Relaxed structures: Hf2TiIrO8

Films of Hf2TiIrO8 were cut with (010) or (100) faces. Each has the bulk's composition, and bare surfaces. Indices refer to the conventional cell of the ordered crystal (Cmm2). On the tetragonal axes of the simpler crystal in which Ti and Ir aren't told apart, (010) is of the type {110} and (100) is of the type {110}. The in-plane lattice was held at the bulk's, and all atoms relaxed.

Hf2TiIrO8 (Cmm2), spin-polarized, relaxed in PBEsol (doubtful):
{"group": "Cmm2", "cell": {"a": 6.643, "b": 6.741, "c": 6.154}, "sites": [["Hf", "2a", 0, 0, 0.9889], ["Hf", "2b", 0, 0.5, 0.2505], ["Ir", "2a", 0, 0, 0.5084], ["O", "4d", 0.1912, 0.5, 0.9883], ["O", "4d", 0.2015, 0.5, 0.5129], ["O", "4e", 0, 0.193, 0.2603], ["O", "4e", 0, 0.2082, 0.7418], ["Ti", "2b", 0, 0.5, 0.7457]]}

The (010) surface of Hf2TiIrO8 (Cmm2), 10.1 Å film, spin-polarized, relaxed in r2SCAN:
36
Lattice="6.2091 0 0 0 6.6545 0 0 0 22.5475" pbc="T T F"
O 1.629 3.327 6.594
O 4.556 3.327 6.643
O 0.069 1.223 7.759
O 3.026 1.272 7.755
Hf 0.019 3.327 7.771
Ir 3.065 3.327 7.824
O 0.069 5.431 7.759
O 3.026 5.382 7.755
Hf 4.64 0 8.022
Ti 1.559 0 8.052
O 4.634 3.327 9.204
O 1.554 3.327 9.25
O 1.593 0 9.857
O 4.629 0 9.958
Hf 0.067 0 11.274
Ir 3.059 0 11.274
O 0.085 2.025 11.274
O 3.032 2.03 11.274
Ti 1.64 3.327 11.274
Hf 4.687 3.327 11.274
O 0.085 4.629 11.274
O 3.032 4.625 11.274
O 4.629 0 12.589
O 1.593 0 12.691
O 1.554 3.327 13.297
O 4.634 3.327 13.344
Ti 1.559 0 14.496
Hf 4.64 0 14.526
Ir 3.065 3.327 14.723
O 0.069 1.223 14.788
O 3.026 1.272 14.793
Hf 0.019 3.327 14.776
O 0.069 5.431 14.788
O 3.026 5.382 14.793
O 4.556 3.327 15.904
O 1.629 3.327 15.953

The (010) surface of Hf2TiIrO8 (Cmm2), 10.1 Å film, spin-polarized, relaxed in PBEsol:
36
Lattice="6.1539 0 0 0 6.6428 0 0 0 22.5475" pbc="T T F"
O 1.61 3.321 6.576
O 4.513 3.321 6.629
O 0.065 1.223 7.759
O 2.998 1.282 7.756
Hf 0.016 3.321 7.751
Ir 3.034 3.321 7.831
O 0.065 5.42 7.759
O 2.998 5.36 7.756
Ti 1.546 0 8.038
Hf 4.598 0 8.037
O 1.55 3.321 9.25
O 4.578 3.321 9.205
O 1.598 0 9.846
O 4.581 0 9.974
Hf 0.1 0 11.274
Ir 3.026 0 11.274
O 0.089 2.023 11.274
O 3.002 2.012 11.274
Ti 1.621 3.321 11.274
Hf 4.647 3.321 11.274
O 0.089 4.62 11.274
O 3.002 4.63 11.274
O 4.581 0 12.574
O 1.598 0 12.702
O 1.55 3.321 13.298
O 4.578 3.321 13.342
Ti 1.546 0 14.51
Hf 4.598 0 14.511
Ir 3.034 3.321 14.716
O 0.065 1.223 14.789
O 2.998 1.282 14.791
Hf 0.016 3.321 14.797
O 0.065 5.42 14.789
O 2.998 5.36 14.791
O 4.513 3.321 15.919
O 1.61 3.321 15.972

The (100) surface of Hf2TiIrO8 (Cmm2), 10.0 Å film, spin-polarized, relaxed in r2SCAN:
36
Lattice="6.7292 0 0 0 6.2091 0 0 0 22.32" pbc="T T F"
O 0 0.076 6.533
O 0 3.002 6.61
Ti 0 1.512 7.603
O 2.043 1.571 7.728
O 4.687 1.571 7.728
Hf 0 4.662 7.714
O 2.095 4.653 7.721
O 4.634 4.653 7.721
Ir 3.365 3.1 7.869
Hf 3.365 0.06 7.971
O 0 0.045 9.115
O 0 3.105 9.263
O 3.365 2.986 9.814
O 3.365 0.046 9.913
Hf 0 0.047 11.16
O 1.394 1.595 11.16
Ti 3.365 1.624 11.16
O 5.336 1.595 11.16
Ir 0 3.068 11.16
O 1.322 4.586 11.16
Hf 3.365 4.636 11.16
O 5.408 4.586 11.16
O 3.365 0.046 12.407
O 3.365 2.986 12.505
O 0 3.105 13.057
O 0 0.045 13.205
Hf 3.365 0.06 14.349
Ir 3.365 3.1 14.451
O 2.043 1.571 14.592
O 4.687 1.571 14.592
Hf 0 4.662 14.606
O 2.095 4.653 14.599
O 4.634 4.653 14.599
Ti 0 1.512 14.717
O 0 3.002 15.71
O 0 0.076 15.787

The (100) surface of Hf2TiIrO8 (Cmm2), 10.0 Å film, spin-polarized, relaxed in PBEsol (doubtful):
36
Lattice="6.7406 0 0 0 6.1539 0 0 0 22.32" pbc="T T F"
O 0 0.096 6.543
O 0 2.986 6.596
Ti 0 1.53 7.624
O 2.039 1.592 7.746
O 4.702 1.592 7.746
Hf 0 4.633 7.712
O 2.099 4.629 7.669
O 4.641 4.629 7.669
Ir 3.37 3.108 7.897
Hf 3.37 0.09 7.967
O 0 0.039 9.126
O 0 3.062 9.249
O 3.37 2.898 9.8
O 3.37 0.006 9.905
Hf 0 0.017 11.16
O 1.399 1.562 11.16
Ti 3.37 1.583 11.16
O 5.342 1.562 11.16
Ir 0 3.002 11.16
O 1.333 4.499 11.16
O 5.408 4.499 11.16
Hf 3.37 4.574 11.16
O 3.37 0.006 12.415
O 3.37 2.898 12.519
O 0 3.062 13.071
O 0 0.039 13.194
Hf 3.37 0.09 14.353
Ir 3.37 3.108 14.423
O 2.039 1.592 14.574
O 4.702 1.592 14.574
Hf 0 4.633 14.608
Ti 0 1.53 14.696
O 2.099 4.629 14.651
O 4.641 4.629 14.651
O 0 2.986 15.724
O 0 0.096 15.777
